Orthorhombic Sm3Cr4Ge2Si2 from first principles

The starting structure is that of Sc3Cu4Si4 (Immm), with Sc replaced by Sm, Cu replaced by Cr, and the Si on one of its sites replaced by Ge.

Method
VASP relaxed the atoms and the lattice in PBE, with PBE PAW potentials (Si, Cr_pv, Ge_d, Sm_3), a 520 eV cutoff, Gaussian smearing of 0.1 eV and 6×4×2 k-points along the computed cell's own vectors. The spins are collinear and spin–orbit coupling is left out, so no moment has an orbital part. An atom's moment is the part within a sphere round it, so the atoms' moments needn't add up to the cell's. In a test, such moments on V to Ni lay typically 0.2 to 0.4 μB from measured ordered moments. In a test, a search of spin orders like the one below ended with antiparallel spins for three in four known antiferromagnets, and with parallel ones for seven in eight ferromagnets.

Computing times, on virtual CPUs of a shared server
Method | k-points | Work | Runs | Total CPU time
PBE (VASP) | 6×4×2 | 1 cell of 22 atoms, relaxed | 19 | 14 h
A total includes any relaxation, mostly from another method's geometry, and further runs for band edges, spin states, other properties or references, whose cells and meshes can differ.

The 4f electrons of Sm are frozen in the core, as in Sm³⁺, so no computed moment includes theirs. By Hund's rules the free ion has 0.71 μB, from spin and orbit together, and a crystal's field can lower that. The PBE formation energy is against the pure elements, each relaxed by the same method, and has no fitted corrections. In a test on known compounds, such values lay typically 0.05 eV per atom from measured enthalpies, and over 0.18 in one case of ten. It doesn't show whether the crystal is stable against other compounds.

Structure
The crystal is orthorhombic (Immm). Its 22-atom cell in fractional coordinates:
a, b, c = 4.336, 6.768, 14.154 Å; α, β, γ = 90°, 90°, 90°
Si 0.5 0.5 0.2839
Si 0 0 0.2161
Si 0 0 0.7839
Si 0.5 0.5 0.7161
Cr 0.5 0.8225 0.1763
Cr 0 0.6775 0.3237
Cr 0.5 0.1775 0.1763
Cr 0 0.3225 0.3237
Cr 0 0.3225 0.6763
Cr 0.5 0.1775 0.8237
Cr 0 0.6775 0.6763
Cr 0.5 0.8225 0.8237
Ge 0.5 0.6912 0
Ge 0.5 0.3088 0
Ge 0 0.1912 0.5
Ge 0 0.8088 0.5
Sm 0 0.5 0.1279
Sm 0.5 0 0.3721
Sm 0 0 0
Sm 0.5 0 0.6279
Sm 0 0.5 0.8721
Sm 0.5 0.5 0.5

Spin moments in μB, without the 4f electrons of Sm, in the same order of atoms:
PBE: 0.00 0.00 0.00 0.00 2.74 −2.74 −2.74 2.74 −2.74 2.74 2.74 −2.74 0.00 0.00 0.00 0.00 0.00 0.00 0.00 0.00 0.00 0.00

Results
Property | Method and value
Net spin moment of the 22-atom cell, without the 4f electrons of Sm | PBE gives 0.00 μB
Formation energy | PBE gives −0.406 eV/atom
Volume | PBE gives 18.88 Å³ per atom

In PBE the state given has antiparallel spins that cancel, and no gap or one of under 0.1 eV. Its spins started with sizes of 3 μB on Cr. The cell was doubled to hold this order. The crystal was first relaxed from a start with parallel spins, and two other patterns of signs were then tried at that geometry. The lower lay 135 meV per atom of Cr below the first state, so it was relaxed in its turn and is the one given. The first had parallel spins, with a net moment of 5.52 μB for this cell. An order that wasn't tried may lie lower. The relaxation kept the symmetry of the atoms and their starting spins. Any distortions of under 0.02 Å were then averaged out.